Relaxed structures: Zr2Pd2InP

Biaxial strain was applied to Zr2Pd2InP in the (100) plane. Positive strain is tensile. Indices refer to the conventional cell of the ordered crystal (I-42d). The atoms and the rest of the lattice relaxed, so that the only stress is the imposed one.

Zr2Pd2InP (I-42d), relaxed in LDA (GPAW):
{"group": "I-42d", "cell": {"a": 6.064, "c": 12.285}, "sites": [["In", "4a", 0, 0, 0], ["P", "4b", 0, 0, 0.5], ["Pd", "8d", 0.2279, 0.75, 0.625], ["Zr", "8c", 0, 0, 0.2462]]}

Zr2Pd2InP (I-42d), +0.75% biaxial strain in the (100) plane, relaxed in r2SCAN (VASP):
{"group": "I2_12_12_1", "cell": {"a": 6.12, "b": 6.217, "c": 12.604}, "sites": [["In", "4c", 0, 0.25, 0.625], ["P", "4c", 0, 0.25, 0.1251], ["Pd", "4a", 0.2289, 0, 0.25], ["Pd", "4b", 0.25, 0.4793, 0], ["Zr", "4c", 0, 0.25, 0.3789], ["Zr", "4c", 0, 0.25, 0.871]]}

Zr2Pd2InP (I-42d), +0.75% biaxial strain in the (100) plane, relaxed in PBEsol (VASP):
{"group": "I2_12_12_1", "cell": {"a": 6.069, "b": 6.165, "c": 12.498}, "sites": [["In", "4c", 0, 0.25, 0.625], ["P", "4c", 0, 0.25, 0.1251], ["Pd", "4a", 0.2271, 0, 0.25], ["Pd", "4b", 0.25, 0.4776, 0], ["Zr", "4c", 0, 0.25, 0.379], ["Zr", "4c", 0, 0.25, 0.8709]]}

Zr2Pd2InP (I-42d), +1.5% biaxial strain in the (100) plane, relaxed in r2SCAN (VASP):
{"group": "I2_12_12_1", "cell": {"a": 6.073, "b": 6.264, "c": 12.698}, "sites": [["In", "4c", 0, 0.25, 0.625], ["P", "4c", 0, 0.25, 0.1251], ["Pd", "4a", 0.2287, 0, 0.25], ["Pd", "4b", 0.25, 0.4795, 0], ["Zr", "4c", 0, 0.25, 0.3792], ["Zr", "4c", 0, 0.25, 0.8707]]}

Zr2Pd2InP (I-42d), +1.5% biaxial strain in the (100) plane, relaxed in PBEsol (VASP):
{"group": "I2_12_12_1", "cell": {"a": 6.022, "b": 6.211, "c": 12.591}, "sites": [["In", "4c", 0, 0.25, 0.625], ["P", "4c", 0, 0.25, 0.1252], ["Pd", "4a", 0.2268, 0, 0.25], ["Pd", "4b", 0.25, 0.4777, 0], ["Zr", "4c", 0, 0.25, 0.3793], ["Zr", "4c", 0, 0.25, 0.8706]]}

Zr2Pd2InP (I-42d), +2.25% biaxial strain in the (100) plane, relaxed in r2SCAN (VASP):
{"group": "I2_12_12_1", "cell": {"a": 6.027, "b": 6.31, "c": 12.792}, "sites": [["In", "4c", 0, 0.25, 0.625], ["P", "4c", 0, 0.25, 0.1251], ["Pd", "4a", 0.2286, 0, 0.25], ["Pd", "4b", 0.25, 0.4798, 0], ["Zr", "4c", 0, 0.25, 0.3795], ["Zr", "4c", 0, 0.25, 0.8704]]}

Zr2Pd2InP (I-42d), +2.25% biaxial strain in the (100) plane, relaxed in PBEsol (VASP):
{"group": "I2_12_12_1", "cell": {"a": 5.977, "b": 6.257, "c": 12.684}, "sites": [["In", "4c", 0, 0.25, 0.625], ["P", "4c", 0, 0.25, 0.1253], ["Pd", "4a", 0.2265, 0, 0.25], ["Pd", "4b", 0.25, 0.4779, 0], ["Zr", "4c", 0, 0.25, 0.3795], ["Zr", "4c", 0, 0.25, 0.8703]]}

Zr2Pd2InP (I-42d), +2.25% biaxial strain in the (100) plane, relaxed in LDA (GPAW):
{"group": "I2_12_12_1", "cell": {"a": 5.922, "b": 6.2, "c": 12.561}, "sites": [["In", "4c", 0, 0.25, 0.625], ["P", "4c", 0, 0.25, 0.1253], ["Pd", "4a", 0.2269, 0, 0.25], ["Pd", "4b", 0.25, 0.4783, 0], ["Zr", "4c", 0, 0.25, 0.3795], ["Zr", "4c", 0, 0.25, 0.8703]]}

Zr2Pd2InP (I-42d), +2.25% biaxial strain in the (100) plane, other dimensions held, relaxed in r2SCAN (VASP):
{"group": "I2_12_12_1", "cell": {"a": 6.171, "b": 6.31, "c": 12.792}, "sites": [["In", "4c", 0, 0.25, 0.625], ["P", "4c", 0, 0.25, 0.1251], ["Pd", "4a", 0.23, 0, 0.25], ["Pd", "4b", 0.25, 0.4805, 0], ["Zr", "4c", 0, 0.25, 0.3789], ["Zr", "4c", 0, 0.25, 0.8711]]}

Zr2Pd2InP (I-42d), +2.25% biaxial strain in the (100) plane, other dimensions held, relaxed in PBEsol (VASP):
{"group": "I2_12_12_1", "cell": {"a": 6.119, "b": 6.257, "c": 12.684}, "sites": [["In", "4c", 0, 0.25, 0.625], ["P", "4c", 0, 0.25, 0.1251], ["Pd", "4a", 0.228, 0, 0.25], ["Pd", "4b", 0.25, 0.4786, 0], ["Zr", "4c", 0, 0.25, 0.3789], ["Zr", "4c", 0, 0.25, 0.871]]}
